Crystal record: La5YAu4Hg2 (I4mm)

This crystal was built from Y3Au2Zn (P4/mmm) by replacing 83.3% of the Y by La in an ordered pattern, then replacing Zn by Ag, then replacing Ag by Hg.

r2SCAN: meta-GGA DFT, gave the structure
HSE06: hybrid DFT, relaxed for itself
PBEsol: plane-wave DFT, relaxed for itself
PET-OMat-S: machine-learned potential, relaxed for itself

Computing times, on virtual CPUs of a shared AMD EPYC server
Method | k-points | One run
r2SCAN | 6×6×6 | 2.5 min on 1 CPU
PBEsol | 6×6×6 | 89 s on 1 CPU
r2SCAN+SOC | 6×6×6 | 2.2 min on 4 CPUs
HSE06 | 6×6×6 | 3.5 min on 16 CPUs
HSEsol | 6×6×6 | 2.2 min on 16 CPUs
PET-OMat-S | n/a | under 1 s on 1 CPU
One run is the wall time to compute the 12-atom cell from scratch, at fixed geometry with those k-points, plus any analysis of its bands, orbitals and charges, which differs between methods.

HSE06 tends to make a metal's bands too wide and its moments too large, so a GGA is often nearer to measurement. The density of states is a broadened average over interpolated bands, and can be 20% or more from the value at the Fermi level itself.

The crystal is tetragonal (I4mm). Its primitive cell in extended XYZ format, in Å:
12
Lattice="-3.7835 3.7835 0 -3.7835 -3.7835 0 3.7835 0 11.3609" pbc="T T T"
Hg -1.892 -1.892 5.586
Hg -1.892 1.892 5.586
La -3.784 0 11.352
La -3.784 0 0.044
La 0 0 3.687
La 0 0 7.713
La -3.784 0 7.581
Y -3.784 0 3.648
Au -1.892 -1.892 2.003
Au -1.892 1.892 2.003
Au -1.892 -1.892 9.481
Au -1.892 1.892 9.481

At 0 K, r2SCAN finds no imaginary vibration at the zone centre, though PET-OMat-S finds a vibration that is very soft or unstable.

Property | r2SCAN | HSE06 | PBEsol | PET-OMat-S
Formation energy (eV/atom) | −0.760 | −0.734 | −0.687 | −0.709
Volume per atom (Å³) | 27.10 | 27.36 | 25.95 | 27.44
Bulk modulus (GPa) | n/a | n/a | 71 | 61
Density of states within 0.4 eV of E_F (states/eV per atom) | 0.85 | 0.69 | 0.93 | n/a
Shear modulus (GPa) | n/a | n/a | 19 | 19
Debye temperature from elasticity (K) | n/a | n/a | 154 | 153
Highest phonon at Γ (cm⁻¹) | 126 | n/a | 130 | 118

It has no band gap in r2SCAN. It has none in HSE06 or HSEsol either.